Relaxed structures: Sc2Au2SnGe

In Sc2Au2SnGe, one Sc atom in 8 (site 2 of 2) was replaced by Mg, Mn or Zr. All runs used one cell of 24 atoms, in which the atoms and the lattice relaxed.

Mg substituting for Sc (site 2 of 2) in Sc2Au2SnGe (P-4m2), 1 in 8, relaxed in r2SCAN:
{"group": "I-4m2", "cell": {"a": 8.995, "c": 12.666}, "sites": [["Au", "8i", 0, 0.2494, 0.6207], ["Au", "8i", 0, 0.2498, 0.1192], ["Ge", "8g", 0.2497, 0.2497, 0.5], ["Mg", "2a", 0, 0, 0], ["Sc", "2b", 0, 0, 0.5], ["Sc", "4f", 0, 0.5, 0.5007], ["Sc", "8h", 0.2494, 0.2506, 0.25], ["Sn", "2c", 0, 0.5, 0.25], ["Sn", "2d", 0, 0.5, 0.75], ["Sn", "4e", 0, 0, 0.2483]]}

Mg substituting for Sc (site 2 of 2) in Sc2Au2SnGe (P-4m2), 1 in 8, relaxed in PBEsol:
{"group": "I-4m2", "cell": {"a": 8.938, "c": 12.594}, "sites": [["Au", "8i", 0, 0.2495, 0.6205], ["Au", "8i", 0, 0.2501, 0.1192], ["Ge", "8g", 0.2495, 0.2495, 0.5], ["Mg", "2a", 0, 0, 0], ["Sc", "2b", 0, 0, 0.5], ["Sc", "4f", 0, 0.5, 0.5007], ["Sc", "8h", 0.2495, 0.2505, 0.25], ["Sn", "2c", 0, 0.5, 0.25], ["Sn", "2d", 0, 0.5, 0.75], ["Sn", "4e", 0, 0, 0.2487]]}

Mn substituting for Sc (site 2 of 2) in Sc2Au2SnGe (P-4m2), 1 in 8, spin-polarized, relaxed in r2SCAN:
{"group": "I-4m2", "cell": {"a": 8.989, "c": 12.645}, "sites": [["Au", "8i", 0, 0.249, 0.621], ["Au", "8i", 0, 0.2493, 0.1182], ["Ge", "8g", 0.2497, 0.2497, 0.5], ["Mn", "2a", 0, 0, 0], ["Sc", "2b", 0, 0, 0.5], ["Sc", "4f", 0, 0.5, 0.5012], ["Sc", "8h", 0.2494, 0.2506, 0.25], ["Sn", "2c", 0, 0.5, 0.25], ["Sn", "2d", 0, 0.5, 0.75], ["Sn", "4e", 0, 0, 0.2472]]}

Mn substituting for Sc (site 2 of 2) in Sc2Au2SnGe (P-4m2), 1 in 8, spin-polarized, relaxed in PBEsol:
{"group": "I-4m2", "cell": {"a": 8.929, "c": 12.544}, "sites": [["Au", "8i", 0, 0.2486, 0.1174], ["Au", "8i", 0, 0.249, 0.6209], ["Ge", "8g", 0.2498, 0.2498, 0.5], ["Mn", "2a", 0, 0, 0], ["Sc", "2b", 0, 0, 0.5], ["Sc", "4f", 0, 0.5, 0.5013], ["Sc", "8h", 0.2494, 0.2506, 0.25], ["Sn", "2c", 0, 0.5, 0.25], ["Sn", "2d", 0, 0.5, 0.75], ["Sn", "4e", 0, 0, 0.2468]]}

Zr substituting for Sc (site 2 of 2) in Sc2Au2SnGe (P-4m2), 1 in 8, spin-polarized, relaxed in r2SCAN:
{"group": "I-4m2", "cell": {"a": 8.988, "c": 12.729}, "sites": [["Au", "8i", 0, 0.2504, 0.38], ["Au", "8i", 0, 0.2505, 0.8793], ["Ge", "8g", 0.2493, 0.2493, 0.5], ["Sc", "2b", 0, 0, 0.5], ["Sc", "4f", 0, 0.5, 0.0002], ["Sc", "8h", 0.2491, 0.2509, 0.25], ["Sn", "2c", 0, 0.5, 0.25], ["Sn", "2d", 0, 0.5, 0.75], ["Sn", "4e", 0, 0, 0.2512], ["Zr", "2a", 0, 0, 0]]}

Zr substituting for Sc (site 2 of 2) in Sc2Au2SnGe (P-4m2), 1 in 8, spin-polarized, relaxed in PBEsol:
{"group": "I-4m2", "cell": {"a": 8.928, "c": 12.646}, "sites": [["Au", "8i", 0, 0.2504, 0.3803], ["Au", "8i", 0, 0.2505, 0.8794], ["Ge", "8g", 0.2494, 0.2494, 0.5], ["Sc", "2b", 0, 0, 0.5], ["Sc", "4f", 0, 0.5, 0.0002], ["Sc", "8h", 0.2491, 0.2509, 0.25], ["Sn", "2c", 0, 0.5, 0.25], ["Sn", "2d", 0, 0.5, 0.75], ["Sn", "4e", 0, 0, 0.2511], ["Zr", "2a", 0, 0, 0]]}
